Relaxed structures: Hg4ZnSe2Te3

Films of Hg4ZnSe2Te3 with (11-20) faces were cut to different thicknesses. Each has the bulk's composition, and bare surfaces. Indices refer to the conventional cell of the ordered crystal (R3m). The in-plane lattice was held at the bulk's, and all atoms relaxed.

The (11-20) surface of Hg4ZnSe2Te3 (R3m), 4.4 Å film, relaxed in r2SCAN:
20
Lattice="18.5187 0.0036 0 -1.0789 7.6611 0 0 0 15.2153" pbc="T T F"
Te 12.086 0.109 6.093
Te 15.433 3.344 6.113
Te 0.323 6.581 6.171
Se 7.756 4.643 6.348
Se 4.426 1.729 6.721
Hg 14.551 0.903 7.186
Hg 17.903 4.137 7.165
Hg 10.126 5.394 7.263
Zn 2.608 7.155 7.279
Hg 6.886 2.414 7.393
Hg 6.347 6.245 7.822
Zn 3.147 3.324 7.936
Hg 10.666 1.563 7.952
Hg 14.011 4.734 8.029
Hg 18.443 0.306 8.05
Se 3.886 5.559 8.494
Se 8.296 0.813 8.868
Te 0.863 2.75 9.045
Te 11.547 3.939 9.123
Te 14.893 7.175 9.102

The (11-20) surface of Hg4ZnSe2Te3 (R3m), 4.4 Å film, relaxed in PBEsol:
20
Lattice="18.3429 0 0 -1.0702 7.599 0 0 0 15.2153" pbc="T T F"
Te 11.971 0.111 6.109
Te 15.289 3.313 6.125
Te 0.322 6.519 6.178
Se 7.671 4.617 6.351
Se 4.382 1.714 6.683
Hg 14.415 0.894 7.187
Hg 17.74 4.092 7.166
Hg 10.022 5.349 7.259
Zn 2.592 7.091 7.287
Hg 6.813 2.394 7.378
Hg 6.278 6.194 7.837
Zn 3.127 3.292 7.929
Hg 18.275 0.292 8.049
Hg 10.557 1.55 7.956
Hg 13.88 4.694 8.029
Se 3.847 5.514 8.533
Se 8.206 0.818 8.865
Te 0.857 2.719 9.037
Te 11.436 3.91 9.106
Te 14.754 7.113 9.09

The (11-20) surface of Hg4ZnSe2Te3 (R3m), 6.6 Å film, relaxed in r2SCAN:
30
Lattice="18.5187 0.0036 0 -1.0789 7.6611 0 0 0 17.4306" pbc="T T F"
Te 11.867 0.358 6.162
Te 15.281 3.496 6.153
Te 0.366 6.652 6.193
Se 7.456 4.901 6.397
Se 4.32 1.763 6.667
Hg 17.887 4.146 6.824
Hg 14.493 0.908 6.887
Hg 9.948 5.483 6.926
Hg 6.808 2.483 7.079
Zn 2.731 7.112 7.181
Se 8.247 0.947 8.715
Hg 11.02 1.214 8.715
Te 0.837 2.677 8.715
Zn 3.479 2.859 8.715
Te 11.527 4.045 8.715
Hg 14.461 4.339 8.715
Se 3.837 5.574 8.715
Hg 6.578 5.954 8.715
Te 14.996 7.175 8.715
Hg -0.6 7.495 8.715
Zn 2.731 7.112 10.25
Hg 6.808 2.483 10.352
Hg 14.493 0.908 10.543
Hg 9.948 5.483 10.505
Hg 17.887 4.146 10.607
Se 4.32 1.763 10.763
Se 7.456 4.901 11.034
Te 0.366 6.652 11.238
Te 11.867 0.358 11.268
Te 15.281 3.496 11.277

The (11-20) surface of Hg4ZnSe2Te3 (R3m), 6.6 Å film, relaxed in PBEsol:
30
Lattice="18.3429 0 0 -1.0702 7.599 0 0 0 17.4306" pbc="T T F"
Te 11.764 0.356 6.188
Te 15.134 3.474 6.178
Te 0.351 6.607 6.217
Se 7.39 4.858 6.411
Se 4.273 1.748 6.669
Hg 17.72 4.112 6.849
Hg 14.369 0.91 6.907
Hg 9.862 5.441 6.942
Hg 6.741 2.458 7.098
Zn 2.699 7.048 7.208
Se 8.169 0.925 8.715
Hg 10.895 1.198 8.715
Te 0.835 2.654 8.715
Zn 3.462 2.845 8.715
Te 11.416 3.992 8.715
Hg 14.288 4.307 8.715
Se 3.815 5.503 8.715
Hg 6.52 5.891 8.715
Te 14.853 7.1 8.715
Hg -0.623 7.447 8.715
Zn 2.699 7.048 10.223
Hg 6.741 2.458 10.333
Hg 14.369 0.91 10.523
Hg 9.862 5.441 10.488
Hg 17.72 4.112 10.582
Se 4.273 1.748 10.761
Se 7.39 4.858 11.02
Te 11.764 0.356 11.242
Te 0.351 6.607 11.214
Te 15.134 3.474 11.253

The (11-20) surface of Hg4ZnSe2Te3 (R3m), 8.9 Å film, relaxed in r2SCAN:
40
Lattice="18.5187 0.0036 0 -1.0789 7.6611 0 0 0 19.6459" pbc="T T F"
Te 11.949 0.215 5.966
Te 15.456 3.382 5.961
Te 0.447 6.574 6.072
Se 7.538 4.786 6.399
Se 4.339 1.788 6.83
Hg 14.476 0.939 6.959
Hg -0.55 4.127 6.974
Hg 9.986 5.483 7.113
Zn 2.647 7.157 7.348
Hg 6.806 2.483 7.409
Hg 10.745 1.49 8.092
Hg 14.159 4.613 8.063
Hg 0.098 0.047 8.167
Hg 6.418 6.201 8.279
Zn 3.418 2.967 8.745
Se 3.822 5.625 8.813
Te 0.79 2.692 8.928
Te 11.509 4.053 8.914
Te 14.851 7.219 8.865
Se 8.254 0.968 8.962
Te 12.049 0.223 10.732
Se 7.715 4.799 10.684
Te 0.25 6.522 10.718
Se 4.362 1.794 10.833
Te 15.391 3.389 10.781
Zn 2.878 6.798 10.901
Hg 6.958 2.371 11.367
Hg -0.441 3.878 11.478
Hg 14.698 0.783 11.583
Hg 10.205 5.32 11.554
Hg 6.266 6.314 12.237
Zn 3.186 3.326 12.298
Hg 10.525 1.652 12.533
Hg -0.011 0.296 12.672
Hg 13.937 4.77 12.687
Se 3.8 5.619 12.815
Se 8.077 0.955 13.247
Te 0.987 2.744 13.574
Te 11.41 4.046 13.679
Te 14.916 7.212 13.685

The (11-20) surface of Hg4ZnSe2Te3 (R3m), 8.9 Å film, relaxed in PBEsol:
40
Lattice="18.3429 0 0 -1.0702 7.599 0 0 0 19.6459" pbc="T T F"
Te 11.798 0.258 6.023
Te 15.256 3.404 6.029
Te 0.425 6.545 6.116
Se 7.447 4.761 6.417
Se 4.287 1.769 6.83
Hg 14.317 0.953 6.958
Hg -0.577 4.112 6.968
Hg 9.877 5.451 7.096
Hg 6.741 2.46 7.391
Zn 2.626 7.088 7.376
Hg 0.16 0.02 8.288
Hg 10.695 1.402 8.273
Hg 14.094 4.512 8.274
Hg 6.388 6.076 8.4
Zn 3.405 2.953 8.752
Se 3.786 5.558 8.84
Te 14.712 7.185 8.847
Te 0.786 2.691 8.901
Te 11.379 4.036 8.905
Se 8.147 0.955 8.965
Te 11.914 0.237 10.741
Se 7.612 4.755 10.681
Te 0.251 6.491 10.745
Se 4.321 1.758 10.806
Te 15.247 3.386 10.799
Zn 2.87 6.753 10.894
Hg 6.923 2.277 11.246
Hg 14.629 0.712 11.372
Hg -0.375 3.819 11.358
Hg 10.16 5.202 11.373
Zn 3.162 3.288 12.27
Hg 6.206 6.26 12.255
Hg 10.412 1.652 12.549
Hg -0.042 0.312 12.678
Hg 13.782 4.753 12.688
Se 3.752 5.569 12.816
Se 7.982 0.961 13.229
Te 0.96 2.745 13.53
Te 11.263 4.057 13.622
Te 14.721 7.203 13.617
